Relaxed structures: Ti2Fe2In

In Ti2Fe2In, every Ti atom was replaced by Zr, Nb or Hf. Each began in the structure of Ti2Fe2In, and the atoms and the lattice relaxed within its symmetry.

Ti2Fe2In (P4/mbm), spin-polarized, relaxed in PBEsol (VASP):
{"group": "P4/mbm", "cell": {"a": 6.924, "c": 3.052}, "sites": [["Fe", "4h", 0.1131, 0.3869, 0.5], ["In", "2b", 0, 0, 0.5], ["Ti", "4g", 0.1783, 0.6783, 0]]}

Nb2Fe2In (P4/mbm), relaxed in r2SCAN (VASP):
{"group": "P4/mbm", "cell": {"a": 7.138, "c": 3.025}, "sites": [["Fe", "4h", 0.1312, 0.3688, 0.5], ["In", "2b", 0, 0, 0.5], ["Nb", "4g", 0.1628, 0.6628, 0]]}

Hf2Fe2In (P4/mbm), spin-polarized, relaxed in r2SCAN (VASP) (doubtful):
{"group": "P4/mbm", "cell": {"a": 7.2, "c": 3.366}, "sites": [["Fe", "4h", 0.1109, 0.3891, 0.5], ["Hf", "4g", 0.1748, 0.6748, 0], ["In", "2b", 0, 0, 0.5]]}

Hf2Fe2In (P4/mbm), held on the lattice of Ti2Fe2In, spin-polarized, relaxed in PBEsol (VASP):
{"group": "P4/mbm", "cell": {"a": 6.923, "c": 3.053}, "sites": [["Fe", "4h", 0.1131, 0.3869, 0.5], ["Hf", "4g", 0.1807, 0.6807, 0], ["In", "2b", 0, 0, 0.5]]}

Hf2Fe2In (P4/mbm), held on the lattice of Ti2Fe2In, spin-polarized, relaxed in r2SCAN (VASP) (doubtful):
{"group": "P4/mbm", "cell": {"a": 7.039, "c": 3.148}, "sites": [["Fe", "4h", 0.1115, 0.3885, 0.5], ["Hf", "4g", 0.179, 0.679, 0], ["In", "2b", 0, 0, 0.5]]}
